Relaxed structures: Cs2HgF4

Films of Cs2HgF4 with (001) faces were cut to different thicknesses. Each has the bulk's composition, and bare surfaces. The in-plane lattice was held at the bulk's, and all atoms relaxed.

Cs2HgF4 (I4/mmm), relaxed in HSE06 (VASP):
{"group": "I4/mmm", "cell": {"a": 4.689, "c": 14.571}, "sites": [["Cs", "4e", 0, 0, 0.3564], ["F", "4c", 0, 0.5, 0], ["F", "4e", 0, 0, 0.1541], ["Hg", "2a", 0, 0, 0]]}

Cs2HgF4 (I4/mmm), relaxed in r2SCAN (VASP):
{"group": "I4/mmm", "cell": {"a": 4.649, "c": 14.53}, "sites": [["Cs", "4e", 0, 0, 0.3567], ["F", "4c", 0, 0.5, 0], ["F", "4e", 0, 0, 0.1553], ["Hg", "2a", 0, 0, 0]]}

The (001) surface of Cs2HgF4 (I4/mmm), 7.1 Å film, relaxed in HSE06 (VASP):
7
Lattice="4.689 0 0 0 4.689 0 0 0 17.4543" pbc="T T F"
F 2.345 2.345 6.508
Cs 0 0 6.636
F 2.345 0 8.727
F 0 2.345 8.727
Hg 2.345 2.345 8.727
Cs 0 0 10.818
F 2.345 2.345 10.947

The (001) surface of Cs2HgF4 (I4/mmm), 7.1 Å film, relaxed in PBEsol (Quantum ESPRESSO):
7
Lattice="4.6601 0 0 0 4.6601 0 0 0 17.4543" pbc="T T F"
F 2.33 2.33 6.529
Cs 0 0 6.723
F 2.33 0 8.727
F 0 2.33 8.727
Hg 2.33 2.33 8.727
Cs 0 0 10.731
F 2.33 2.33 10.925

The (001) surface of Cs2HgF4 (I4/mmm), 7.1 Å film, relaxed in r2SCAN (VASP):
7
Lattice="4.649 0 0 0 4.649 0 0 0 17.4543" pbc="T T F"
F 2.325 2.325 6.493
Cs 0 0 6.648
F 2.325 0 8.727
F 0 2.325 8.727
Hg 2.325 2.325 8.727
Cs 0 0 10.807
F 2.325 2.325 10.962

The (001) surface of Cs2HgF4 (I4/mmm), 14.2 Å film, relaxed in HSE06 (VASP):
14
Lattice="4.689 0 0 0 4.689 0 0 0 24.5727" pbc="T T F"
F 2.345 2.345 6.413
Cs 0 0 6.544
F 2.345 0 8.63
F 0 2.345 8.63
Hg 2.345 2.345 8.635
Cs 0 0 10.733
F 2.345 2.345 10.881
F 0 0 13.692
Cs 2.345 2.345 13.839
Hg 0 0 15.938
F 2.345 0 15.943
F 0 2.345 15.943
Cs 2.345 2.345 18.028
F 0 0 18.159

The (001) surface of Cs2HgF4 (I4/mmm), 14.2 Å film, relaxed in PBEsol (Quantum ESPRESSO):
14
Lattice="4.6601 0 0 0 4.6601 0 0 0 24.5727" pbc="T T F"
F 2.33 2.33 6.527
Cs 0 0 6.727
F 2.33 0 8.722
F 0 2.33 8.722
Hg 2.33 2.33 8.728
Cs 0 0 10.746
F 2.33 2.33 10.953
F 0 0 13.62
Cs 2.33 2.33 13.827
Hg 0 0 15.845
F 2.33 0 15.851
F 0 2.33 15.851
Cs 2.33 2.33 17.845
F 0 0 18.045

The (001) surface of Cs2HgF4 (I4/mmm), 14.2 Å film, relaxed in r2SCAN (VASP):
14
Lattice="4.649 0 0 0 4.649 0 0 0 24.5727" pbc="T T F"
F 2.325 2.325 6.408
Cs 0 0 6.566
F 2.325 0 8.64
F 0 2.325 8.64
Hg 2.325 2.325 8.644
Cs 0 0 10.735
F 2.325 2.325 10.902
F 0 0 13.67
Cs 2.325 2.325 13.838
Hg 0 0 15.929
F 2.325 0 15.933
F 0 2.325 15.933
Cs 2.325 2.325 18.007
F 0 0 18.165

The (001) surface of Cs2HgF4 (I4/mmm), 21.4 Å film, relaxed in HSE06 (VASP):
21
Lattice="4.689 0 0 0 4.689 0 0 0 31.6911" pbc="T T F"
F 2.345 2.345 6.322
Cs 0 0 6.453
F 2.345 0 8.538
F 0 2.345 8.538
Hg 2.345 2.345 8.543
Cs 0 0 10.641
F 2.345 2.345 10.789
F 0 0 13.599
Cs 2.345 2.345 13.747
Hg 0 0 15.846
F 2.345 0 15.846
F 0 2.345 15.846
Cs 2.345 2.345 17.944
F 0 0 18.093
F 2.345 2.345 20.902
Cs 0 0 21.051
Hg 2.345 2.345 23.148
F 2.345 0 23.153
F 0 2.345 23.153
Cs 0 0 25.239
F 2.345 2.345 25.369

The (001) surface of Cs2HgF4 (I4/mmm), 21.4 Å film, relaxed in PBEsol (Quantum ESPRESSO):
21
Lattice="4.6601 0 0 0 4.6601 0 0 0 31.6911" pbc="T T F"
F 2.33 2.33 6.528
Cs 0 0 6.727
F 2.33 0 8.723
F 0 2.33 8.723
Hg 2.33 2.33 8.728
Cs 0 0 10.745
F 2.33 2.33 10.953
F 0 0 13.619
Cs 2.33 2.33 13.83
Hg 0 0 15.846
F 2.33 0 15.846
F 0 2.33 15.846
Cs 2.33 2.33 17.862
F 0 0 18.073
F 2.33 2.33 20.738
Cs 0 0 20.946
F 2.33 0 22.969
F 0 2.33 22.969
Hg 2.33 2.33 22.963
Cs 0 0 24.964
F 2.33 2.33 25.163

The (001) surface of Cs2HgF4 (I4/mmm), 21.4 Å film, relaxed in r2SCAN (VASP):
21
Lattice="4.649 0 0 0 4.649 0 0 0 31.6911" pbc="T T F"
F 2.325 2.325 6.316
Cs 0 0 6.475
F 2.325 0 8.549
F 0 2.325 8.549
Hg 2.325 2.325 8.55
Cs 0 0 10.644
F 2.325 2.325 10.81
F 0 0 13.585
Cs 2.325 2.325 13.752
Hg 0 0 15.846
F 2.325 0 15.846
F 0 2.325 15.846
Cs 2.325 2.325 17.939
F 0 0 18.106
F 2.325 2.325 20.881
Cs 0 0 21.047
F 2.325 0 23.142
F 0 2.325 23.142
Hg 2.325 2.325 23.141
Cs 0 0 25.216
F 2.325 2.325 25.375
